Relaxed structures: Cr5Rh

Films of Cr5Rh were cut with (110) or (101) faces. Each has the bulk's composition, and bare surfaces. Indices refer to the conventional cell of the ordered crystal (P4/mmm). On the cubic axes of the simpler crystal in which Cr and Rh aren't told apart, (110) is of the type {110} and (101) is of the type {310}. The in-plane lattice was held at the bulk's, and all atoms relaxed.

Cr5Rh (P4/mmm), spin-polarized, relaxed in PBEsol (doubtful):
{"group": "P4/mmm", "cell": {"a": 2.83, "c": 8.787}, "sites": [["Cr", "1a", 0, 0, 0], ["Cr", "2g", 0, 0, 0.3108], ["Cr", "2h", 0.5, 0.5, 0.1608], ["Rh", "1d", 0.5, 0.5, 0.5]]}

The (110) surface of Cr5Rh (P4/mmm), 8.0 Å film, spin-polarized, relaxed in PBEsol (doubtful):
24
Lattice="8.7883 0 0 0 4.0021 0 0 0 18.9996" pbc="T T F"
Cr 1.409 0 6.526
Cr 7.379 0 6.526
Cr 2.769 2.001 6.529
Cr 6.019 2.001 6.529
Rh 4.394 0 6.559
Cr 0 2.001 6.599
Cr 0 0 8.484
Cr 2.728 0 8.451
Cr 6.06 0 8.451
Cr 1.428 2.001 8.493
Rh 4.394 2.001 8.527
Cr 7.36 2.001 8.493
Cr 1.428 0 10.507
Rh 4.394 0 10.473
Cr 7.36 0 10.507
Cr 0 2.001 10.516
Cr 2.728 2.001 10.548
Cr 6.06 2.001 10.548
Cr 0 0 12.401
Rh 4.394 2.001 12.441
Cr 2.769 0 12.471
Cr 6.019 0 12.471
Cr 1.409 2.001 12.474
Cr 7.379 2.001 12.474

The (110) surface of Cr5Rh (P4/mmm), 8.0 Å film, spin-polarized, relaxed in r2SCAN (doubtful):
24
Lattice="9.0111 0 0 0 4.196 0 0 0 18.9996" pbc="T T F"
Cr 1.599 0 6.159
Cr 7.412 0 6.159
Cr 3.169 2.098 6.18
Cr 5.842 2.098 6.18
Rh 4.506 0 6.506
Cr 0 2.098 6.459
Cr 1.514 2.098 8.336
Cr 7.497 2.098 8.336
Rh 4.506 2.098 8.427
Cr 0 0 8.472
Cr 2.934 0 8.557
Cr 6.077 0 8.557
Cr 2.934 2.098 10.443
Cr 6.077 2.098 10.443
Cr 0 2.098 10.528
Rh 4.506 0 10.573
Cr 1.514 0 10.664
Cr 7.497 0 10.664
Cr 0 0 12.54
Rh 4.506 2.098 12.493
Cr 3.169 0 12.819
Cr 5.842 0 12.819
Cr 1.599 2.098 12.841
Cr 7.412 2.098 12.841

The (101) surface of Cr5Rh (P4/mmm), 10.8 Å film, spin-polarized, relaxed in PBEsol (doubtful):
24
Lattice="9.2327 0 0 0 2.8299 0 0 0 22.9059" pbc="T T F"
Cr 5.848 0 6.562
Cr 1.086 1.415 6.721
Rh 3.898 1.415 7.421
Cr 8.454 0 7.467
Cr 1.853 0 8.146
Cr 6.661 1.415 8.318
Cr 4.893 0 9.225
Cr 0.09 1.415 9.224
Cr 7.519 0 10.115
Rh 2.838 1.415 10.118
Cr 0.872 0 10.992
Cr 5.729 1.415 11.004
Cr 4.042 0 11.914
Cr 8.417 1.415 11.901
Cr 6.627 0 12.79
Rh 2.075 1.415 12.787
Cr 0.02 0 13.681
Cr 4.824 1.415 13.682
Cr 7.485 1.415 14.588
Cr 3.061 0 14.76
Cr 5.692 0 15.439
Rh 1.015 1.415 15.485
Cr 3.827 1.415 16.185
Cr 8.298 0 16.344
